Relaxed structures: Cu2CdGeSe2Te2

The amount of Ag in Cu2CdGeSe2Te2 was varied, by putting it in place of one Cu atom in cells of 32 and 16 atoms. In each cell the atoms and the lattice relaxed.

Cu2CdGeSe2Te2 (Fmm2), relaxed in HISS:
{"group": "Fmm2", "cell": {"a": 8.396, "b": 8.51, "c": 11.525}, "sites": [["Cd", "4a", 0, 0, 0.2285], ["Cu", "8b", 0.25, 0.25, 0.0006], ["Ge", "4a", 0, 0, 0.7323], ["Se", "8d", 0.226, 0, 0.6059], ["Te", "8c", 0, 0.2352, 0.8716]]}

Ag substituting for Cu in Cu2CdGeSe2Te2 (Fmm2), 12.5% Ag, relaxed in r2SCAN:
32
Lattice="-0.0131 -8.5418 0 -8.4824 -4.284 5.7939 -8.4693 4.2578 -5.7939" pbc="T T T"
Te -8.482 -2.27 -4.36
Te -8.477 2.232 -4.41
Ge -8.495 -4.318 -2.73
Cd -4.23 -4.292 -2.695
Ge -12.683 -0.021 -2.657
Cd -8.49 0.001 -2.695
Ge -4.226 0.027 -2.73
Cd -12.714 -4.246 -2.57
Se -6.542 -4.419 -1.304
Se -6.178 0.129 -1.304
Se -15.042 -4.299 -1.176
Se -10.384 -4.29 -1.176
Se -1.984 -4.27 -1.181
Se -14.63 -0.018 -1.176
Se -10.736 -0.02 -1.181
Se -2.336 0 -1.176
Cu -14.842 -6.429 0.003
Cu -10.593 -6.426 0.007
Cu -6.367 -6.416 0.041
Cu -2.141 -6.407 0.007
Cu -14.836 -2.158 -0.026
Cu -10.596 -2.154 -0.031
Ag -6.36 -2.145 -0.016
Cu -2.124 -2.137 -0.031
Te -12.721 -6.305 1.434
Te -12.712 -2.264 1.384
Te -8.486 -6.538 1.468
Te -4.247 -6.294 1.468
Te -4.127 -2.226 1.565
Te -8.593 -2.064 1.565
Ge -8.52 -8.553 3.137
Cd -8.488 -4.328 3.224

Ag substituting for Cu in Cu2CdGeSe2Te2 (Fmm2), 12.5% Ag, relaxed in PBEsol:
32
Lattice="-0.0105 -8.4583 0 -8.4185 -4.2396 5.7521 -8.408 4.2187 -5.7521" pbc="T T T"
Te -8.412 2.198 -4.391
Te -8.418 -2.229 -4.346
Ge -8.429 -4.27 -2.708
Cd -4.197 -4.247 -2.67
Cd -8.428 0.002 -2.67
Ge -4.196 0.025 -2.708
Cd -12.617 -4.199 -2.551
Ge -12.593 -0.017 -2.643
Se -6.471 -4.363 -1.27
Se -6.154 0.118 -1.27
Se -14.907 -4.252 -1.15
Se -1.984 -4.23 -1.157
Se -14.545 -0.014 -1.15
Se -10.641 -0.015 -1.157
Se -10.326 -4.245 -1.147
Se -2.299 0 -1.147
Cu -14.731 -6.362 -0.002
Cu -10.515 -6.36 0.002
Cu -6.318 -6.352 0.034
Cu -2.121 -6.343 0.002
Cu -14.726 -2.133 -0.03
Cu -10.522 -2.127 -0.034
Ag -6.313 -2.122 0.002
Cu -2.103 -2.118 -0.034
Te -8.422 -6.457 1.435
Te -12.626 -6.255 1.406
Te -4.213 -6.246 1.435
Te -12.621 -2.224 1.362
Te -4.094 -2.186 1.532
Te -8.532 -2.059 1.532
Ge -8.45 -8.467 3.109
Cd -8.427 -4.286 3.201

Ag substituting for Cu in Cu2CdGeSe2Te2 (Fmm2), 25% Ag, relaxed in r2SCAN:
16
Lattice="0.0177 4.2976 -5.8214 0.0177 4.2976 5.8214 8.5118 0.0353 0" pbc="T T T"
Ge 8.486 4.298 -2.706
Cd 4.29 4.344 -2.646
Se 1.941 4.157 -1.295
Se 6.577 4.325 -1.172
Ag 2.154 6.455 -0.056
Cu 6.393 2.175 0.02
Cu 6.41 6.473 -0.048
Cu 2.137 2.158 0.052
Te 8.517 2.047 1.47
Te 4.268 2.303 1.47
Te 4.393 6.377 1.511
Te 8.428 6.569 1.511
Ge 4.317 4.35 3.116
Cd 8.513 4.304 3.175
Se 2.35 4.456 4.527
Se 6.226 4.323 4.65

Ag substituting for Cu in Cu2CdGeSe2Te2 (Fmm2), 25% Ag, relaxed in PBEsol:
16
Lattice="0.0146 4.2541 -5.7773 0.0146 4.2541 5.7773 8.4477 0.0292 0" pbc="T T T"
Ge 8.424 4.254 -2.687
Cd 4.259 4.301 -2.622
Se 1.95 4.126 -1.264
Se 6.509 4.276 -1.145
Cu 6.358 6.403 -0.052
Cu 2.119 2.134 0.043
Cu 6.343 2.149 0.012
Ag 2.134 6.388 -0.038
Te 8.452 2.038 1.435
Te 4.235 2.26 1.435
Te 4.355 6.325 1.483
Te 8.36 6.481 1.483
Ge 4.277 4.298 3.09
Cd 8.442 4.251 3.155
Se 2.303 4.397 4.514
Se 6.192 4.276 4.633

Ag substituting for Cu in Cu2CdGeSe2Te2 (Fmm2), 25% Ag, relaxed in HISS:
16
Lattice="0.0135 4.2956 -5.8428 0.0135 4.2956 5.8428 8.4513 0.0273 0" pbc="T T T"
Cd 4.256 4.332 -2.677
Ge 8.428 4.291 -2.712
Se 1.912 4.173 -1.326
Se 6.55 4.316 -1.221
Cu 6.359 6.464 -0.063
Cu 2.12 2.155 0.049
Cu 6.345 2.168 0.018
Ag 2.133 6.45 -0.036
Te 8.454 2.018 1.526
Te 4.237 2.319 1.526
Te 4.355 6.348 1.554
Te 8.363 6.58 1.554
Ge 4.276 4.341 3.131
Cd 8.448 4.3 3.166
Se 2.341 4.432 4.517
Se 6.154 4.316 4.622

Ag substituting for Cu in Cu2CdGeSe2Te2 (Fmm2), 25% Ag, relaxed in HSE06:
16
Lattice="0.0133 4.3151 -5.8605 0.0133 4.3151 5.8605 8.5013 0.0267 0" pbc="T T T"
Ge 8.48 4.311 -2.721
Cd 4.282 4.352 -2.684
Se 1.93 4.192 -1.318
Se 6.583 4.335 -1.211
Cu 6.396 6.493 -0.064
Cu 2.132 2.164 0.047
Cu 6.383 2.178 0.018
Ag 2.145 6.479 -0.031
Te 8.504 2.032 1.515
Te 4.261 2.323 1.515
Te 4.382 6.38 1.547
Te 8.41 6.606 1.547
Ge 4.299 4.36 3.14
Cd 8.496 4.318 3.176
Se 2.347 4.452 4.543
Se 6.195 4.335 4.65
